Relaxed structures: MgMnPt2

Hydrostatic pressure was applied to MgMnPt2. The atoms and the lattice relaxed at each pressure.

MgMnPt2 (Pmmm), spin-polarized, relaxed in PBEsol (our DFT code):
{"group": "Pmmm", "cell": {"a": 3.571, "b": 4.062, "c": 4.065}, "sites": [["Mg", "1a", 0, 0, 0], ["Mn", "1g", 0, 0.5, 0.5], ["Pt", "1d", 0.5, 0, 0.5], ["Pt", "1f", 0.5, 0.5, 0]]}

MgMnPt2 (Pmmm), spin-polarized, relaxed in LDA (VASP):
{"group": "Pmmm", "cell": {"a": 3.551, "b": 4.015, "c": 4.019}, "sites": [["Mg", "1a", 0, 0, 0], ["Mn", "1g", 0, 0.5, 0.5], ["Pt", "1d", 0.5, 0, 0.5], ["Pt", "1f", 0.5, 0.5, 0]]}

MgMnPt2 (Pmmm), spin-polarized, relaxed in HSE12 (our DFT code):
{"group": "Pmmm", "cell": {"a": 3.532, "b": 4.176, "c": 4.179}, "sites": [["Mg", "1a", 0, 0, 0], ["Mn", "1g", 0, 0.5, 0.5], ["Pt", "1d", 0.5, 0, 0.5], ["Pt", "1f", 0.5, 0.5, 0]]}

MgMnPt2 (Pmmm), spin-polarized, relaxed in HSE06 (our DFT code):
{"group": "Pmmm", "cell": {"a": 3.537, "b": 4.17, "c": 4.173}, "sites": [["Mg", "1a", 0, 0, 0], ["Mn", "1g", 0, 0.5, 0.5], ["Pt", "1d", 0.5, 0, 0.5], ["Pt", "1f", 0.5, 0.5, 0]]}

MgMnPt2 (Pmmm), at 1.5 GPa, spin-polarized, relaxed in r2SCAN (our DFT code):
{"group": "Pmmm", "cell": {"a": 3.505, "b": 4.14, "c": 4.141}, "sites": [["Mg", "1a", 0, 0, 0], ["Mn", "1g", 0, 0.5, 0.5], ["Pt", "1d", 0.5, 0, 0.5], ["Pt", "1f", 0.5, 0.5, 0]]}

MgMnPt2 (Pmmm), at 1.5 GPa, spin-polarized, relaxed in PBEsol (our DFT code):
{"group": "Pmmm", "cell": {"a": 3.562, "b": 4.049, "c": 4.053}, "sites": [["Mg", "1a", 0, 0, 0], ["Mn", "1g", 0, 0.5, 0.5], ["Pt", "1d", 0.5, 0, 0.5], ["Pt", "1f", 0.5, 0.5, 0]]}

MgMnPt2 (Pmmm), at 1.5 GPa, spin-polarized, relaxed in HSE12 (our DFT code):
{"group": "Pmmm", "cell": {"a": 3.518, "b": 4.162, "c": 4.167}, "sites": [["Mg", "1a", 0, 0, 0], ["Mn", "1g", 0, 0.5, 0.5], ["Pt", "1d", 0.5, 0, 0.5], ["Pt", "1f", 0.5, 0.5, 0]]}

MgMnPt2 (Pmmm), at 1.5 GPa, spin-polarized, relaxed in HSE06 (our DFT code):
{"group": "Pmmm", "cell": {"a": 3.523, "b": 4.157, "c": 4.161}, "sites": [["Mg", "1a", 0, 0, 0], ["Mn", "1g", 0, 0.5, 0.5], ["Pt", "1d", 0.5, 0, 0.5], ["Pt", "1f", 0.5, 0.5, 0]]}

MgMnPt2 (Pmmm), at 3 GPa, spin-polarized, relaxed in r2SCAN (our DFT code):
{"group": "Pmmm", "cell": {"a": 3.494, "b": 4.128, "c": 4.129}, "sites": [["Mg", "1a", 0, 0, 0], ["Mn", "1g", 0, 0.5, 0.5], ["Pt", "1d", 0.5, 0, 0.5], ["Pt", "1f", 0.5, 0.5, 0]]}

MgMnPt2 (Pmmm), at 3 GPa, spin-polarized, relaxed in PBEsol (our DFT code):
{"group": "Pmmm", "cell": {"a": 3.553, "b": 4.037, "c": 4.04}, "sites": [["Mg", "1a", 0, 0, 0], ["Mn", "1g", 0, 0.5, 0.5], ["Pt", "1d", 0.5, 0, 0.5], ["Pt", "1f", 0.5, 0.5, 0]]}

MgMnPt2 (Pmmm), at 3 GPa, spin-polarized, relaxed in HSE12 (our DFT code):
{"group": "Pmmm", "cell": {"a": 3.505, "b": 4.15, "c": 4.155}, "sites": [["Mg", "1a", 0, 0, 0], ["Mn", "1g", 0, 0.5, 0.5], ["Pt", "1d", 0.5, 0, 0.5], ["Pt", "1f", 0.5, 0.5, 0]]}

MgMnPt2 (Pmmm), at 3 GPa, spin-polarized, relaxed in HSE06 (our DFT code):
{"group": "Pmmm", "cell": {"a": 3.509, "b": 4.145, "c": 4.15}, "sites": [["Mg", "1a", 0, 0, 0], ["Mn", "1g", 0, 0.5, 0.5], ["Pt", "1d", 0.5, 0, 0.5], ["Pt", "1f", 0.5, 0.5, 0]]}

MgMnPt2 (Pmmm), at 4.5 GPa, spin-polarized, relaxed in r2SCAN (our DFT code):
{"group": "Pmmm", "cell": {"a": 3.484, "b": 4.116, "c": 4.117}, "sites": [["Mg", "1a", 0, 0, 0], ["Mn", "1g", 0, 0.5, 0.5], ["Pt", "1d", 0.5, 0, 0.5], ["Pt", "1f", 0.5, 0.5, 0]]}

MgMnPt2 (Pmmm), at 4.5 GPa, spin-polarized, relaxed in PBEsol (our DFT code):
{"group": "Pmmm", "cell": {"a": 3.545, "b": 4.025, "c": 4.028}, "sites": [["Mg", "1a", 0, 0, 0], ["Mn", "1g", 0, 0.5, 0.5], ["Pt", "1d", 0.5, 0, 0.5], ["Pt", "1f", 0.5, 0.5, 0]]}

MgMnPt2 (Pmmm), at 4.5 GPa, spin-polarized, relaxed in LDA (VASP):
{"group": "Pmmm", "cell": {"a": 3.526, "b": 3.982, "c": 3.985}, "sites": [["Mg", "1a", 0, 0, 0], ["Mn", "1g", 0, 0.5, 0.5], ["Pt", "1d", 0.5, 0, 0.5], ["Pt", "1f", 0.5, 0.5, 0]]}

MgMnPt2 (Pmmm), at 4.5 GPa, spin-polarized, relaxed in HSE12 (our DFT code):
{"group": "Pmmm", "cell": {"a": 3.492, "b": 4.138, "c": 4.144}, "sites": [["Mg", "1a", 0, 0, 0], ["Mn", "1g", 0, 0.5, 0.5], ["Pt", "1d", 0.5, 0, 0.5], ["Pt", "1f", 0.5, 0.5, 0]]}

MgMnPt2 (Pmmm), at 4.5 GPa, spin-polarized, relaxed in HSE06 (our DFT code):
{"group": "Pmmm", "cell": {"a": 3.496, "b": 4.134, "c": 4.138}, "sites": [["Mg", "1a", 0, 0, 0], ["Mn", "1g", 0, 0.5, 0.5], ["Pt", "1d", 0.5, 0, 0.5], ["Pt", "1f", 0.5, 0.5, 0]]}
